ScPd2Sn (P63/mmc)

The starting structure is a calculated one from the Open Quantum Materials Database.

Method
We optimised the atoms and lattice with plane-wave r2SCAN in our DFT code, keeping the symmetry. We then ran the hybrid HSE06 (our DFT code) on the result. For comparison we relaxed it with PBEsol (our DFT code) and the machine-learned potential PET-MAD-S 1.6.

Computing times, on virtual CPUs of a shared Intel Xeon server
Method | k-points | One run
r2SCAN (our DFT code) | 10×10×5 | 69 s on 1 CPU
r2SCAN (VASP) | 10×10×5 | not given
PBEsol (our DFT code) | 10×10×5 | 68 s on 1 CPU
r2SCAN+SOC (our DFT code) | 10×10×5 | 2.9 min on 2 CPUs
MS0 (VASP) | 10×10×5 | not given
HSE06 (our DFT code) | 10×10×5 | 56 s on 12 CPUs
PET-MAD-S 1.6 | n/a | under 1 s on 1 CPU
One run is the wall time to compute the 8-atom cell from scratch, at fixed geometry with those k-points, plus any analysis of its bands, orbitals and charges, which differs between methods.

HSE06 tends to make a metal's bands too wide and its moments too large, so a GGA is often nearer to measurement. The density of states is a broadened average over interpolated bands, and can be 20% or more from the value at the Fermi level itself.

Properties
Property | Method and value
Formation energy (eV/atom) | r2SCAN gives −0.846, PBEsol gives −0.852, PET-MAD-S 1.6 gives −0.842
Volume per atom (Å³) | r2SCAN gives 18.54, PBEsol gives 18.15, PET-MAD-S 1.6 gives 18.54
Bulk modulus (GPa) | PBEsol gives 134, PET-MAD-S 1.6 gives 114
Density of states at E_F (states/eV per atom) | r2SCAN gives 0.47, HSE06 gives 0.39, PBEsol gives 0.49
Shear modulus (GPa) | PBEsol gives 44, PET-MAD-S 1.6 gives 36
Debye temperature from elasticity (K) | PBEsol gives 288, PET-MAD-S 1.6 gives 262

It has no band gap in r2SCAN. It has none in HSE06 either.

Experiment
A sample of this composition has been made, with a cell that fits Fm-3m (Klimczuk et al., 2012).

Stability
At 0 K, PBEsol finds no imaginary vibration at the zone centre.

Structure
The crystal is hexagonal (P63/mmc). Its primitive cell in fractional coordinates:
a, b, c = 4.477, 4.477, 8.545 Å; α, β, γ = 90°, 90°, 120°
Sc 0.3333 0.6667 0.25
Sc 0.6667 0.3333 0.75
Pd 0.3333 0.6667 0.5869
Pd 0.6667 0.3333 0.4131
Pd 0.6667 0.3333 0.0869
Pd 0.3333 0.6667 0.9131
Sn 0 0 0
Sn 0 0 0.5